Relaxed structures: ScGaN2

Films of ScGaN2 with (11-20) faces were cut to different thicknesses. Each has the bulk's composition, and bare surfaces. Indices refer to the conventional cell of the ordered crystal (R-3m). On the cubic axes of the simpler crystal in which Sc and Ga aren't told apart, (11-20) is of the type {110}. The in-plane lattice was held at the bulk's, and all atoms relaxed.

The (11-20) surface of ScGaN2 (R-3m), 4.6 Å film, relaxed in LDA (Quantum ESPRESSO):
12
Lattice="5.1876 -0.001 0 -1.8289 5.0133 0 0 0 16.0835" pbc="T T F"
N 1.032 1.187 6.549
Sc -0.914 2.507 6.509
N 2.326 3.826 6.549
Ga 2.594 -0.001 6.64
Sc 0 0 8.042
N 3.523 1.371 8.042
Ga 1.679 2.506 8.042
N -0.165 3.642 8.042
Ga 2.594 -0.001 9.444
N 1.032 1.187 9.535
N 2.326 3.826 9.535
Sc -0.914 2.507 9.574

The (11-20) surface of ScGaN2 (R-3m), 6.2 Å film, relaxed in LDA (Quantum ESPRESSO):
16
Lattice="5.1876 -0.001 0 -1.8289 5.0133 0 0 0 17.6253" pbc="T T F"
N 0.929 1.175 6.516
Sc -0.914 2.507 6.481
N 2.43 3.838 6.516
Ga 2.594 -0.001 6.776
Ga 1.679 2.506 7.677
N 3.436 1.347 7.926
N -0.078 3.665 7.926
Sc 0 0 7.973
N 0.837 1.158 9.699
Sc -0.914 2.507 9.652
N 2.522 3.854 9.699
Ga 2.594 -0.001 9.948
Ga 1.679 2.506 10.849
Sc 0 0 11.145
N 3.344 1.331 11.109
N 0.014 3.681 11.109

The (11-20) surface of ScGaN2 (R-3m), 7.7 Å film, relaxed in LDA (Quantum ESPRESSO):
20
Lattice="5.1876 -0.001 0 -1.8289 5.0133 0 0 0 19.167" pbc="T T F"
N 0.966 1.215 6.546
Sc -0.914 2.507 6.509
N 2.393 3.798 6.546
Ga 2.594 -0.001 6.706
Ga 1.679 2.506 7.935
Sc 0 0 7.961
N 3.468 1.309 7.985
N -0.109 3.704 7.985
Ga 2.594 -0.001 9.584
N 0.964 1.247 9.584
Sc -0.914 2.507 9.584
N 2.395 3.765 9.584
Sc 0 0 11.206
N 3.468 1.309 11.182
Ga 1.679 2.506 11.232
N -0.109 3.704 11.182
Ga 2.594 -0.001 12.461
N 0.966 1.215 12.621
N 2.393 3.798 12.621
Sc -0.914 2.507 12.658

The (11-20) surface of ScGaN2 (R-3m), 9.3 Å film, relaxed in LDA (Quantum ESPRESSO):
24
Lattice="5.1876 -0.001 0 -1.8289 5.0133 0 0 0 20.7088" pbc="T T F"
N 0.953 1.203 6.529
Sc -0.914 2.507 6.486
N 2.406 3.809 6.529
Ga 2.594 -0.001 6.736
Ga 1.679 2.506 7.827
Sc 0 0 7.943
N 3.459 1.322 7.946
N -0.1 3.691 7.946
N 0.903 1.236 9.605
Sc -0.914 2.507 9.582
N 2.455 3.777 9.605
Ga 2.594 -0.001 9.75
Ga 1.679 2.506 10.959
Sc 0 0 11.127
N 3.37 1.27 11.103
N -0.011 3.742 11.103
N 0.815 1.184 12.763
Sc -0.914 2.507 12.766
N 2.544 3.828 12.763
Ga 2.594 -0.001 12.882
Ga 1.679 2.506 13.973
Sc 0 0 14.223
N 3.32 1.303 14.18
N 0.038 3.71 14.18
